Triclinic Mg2Ag3PdAl4 from first principles

Mg2Ag3PdAl4 was derived from MgAg2Al2 (C2/m) by replacing 25% of the Ag by Pd in an ordered pattern.

Structure relaxed by r2SCAN in the program VASP. Relaxed separately: SOGGA (VASP).

Computing times, on virtual CPUs of a shared Intel Xeon server
Method | k-points | One run
r2SCAN (VASP) | 7×7×5 | 5 min on 2 CPUs
SOGGA (VASP) | 7×7×5 | 4.6 min on 1 CPU
One run is the wall time to compute the 10-atom cell from scratch, at fixed geometry with those k-points, plus any analysis of its bands, orbitals and charges, which differs between methods.

SOGGA is a GGA for solids, which keeps the gradient expansion to second order. The density of states is a broadened average over interpolated bands, and can be 20% or more from the value at the Fermi level itself.

data_Mg2Ag3PdAl4
_symmetry_space_group_name_H-M 'P1'
_symmetry_Int_Tables_number 1
_cell_length_a 5.29
_cell_length_b 5.307
_cell_length_c 6.947
_cell_angle_alpha 82.02
_cell_angle_beta 68.06
_cell_angle_gamma 70.19
loop_
_atom_site_label
_atom_site_fract_x
_atom_site_fract_y
_atom_site_fract_z
Mg1 0.9978 0.0014 0.0053
Mg2 0.4949 0.4996 0.0071
Al1 0.972 0.2503 0.5533
Al2 0.4773 0.7468 0.5537
Al3 0.0349 0.7556 0.4334
Al4 0.5303 0.2456 0.4337
Pd1 0.3827 0.0035 0.2285
Ag1 0.8927 0.5042 0.2064
Ag2 0.6064 0.9964 0.7941
Ag3 0.1109 0.4965 0.7844

Method | Formation energy (eV/atom) | Volume per atom (Å³) | Density of states within 0.4 eV of E_F (states/eV per atom)
r2SCAN | −0.229 | 17.02 | 0.26
SOGGA | −0.238 | 16.67 | 0.29

It has no band gap in r2SCAN. The force field EAM has no result, as it relaxes the crystal to another structure.

The machine-learned potential MACE-MPA-0 relaxes the crystal into a higher symmetry, or very nearly so. Its r2SCAN energy of mixing from MgAg2Al2 and MgPd2Al2 in the C2/m structure is −11 meV/atom.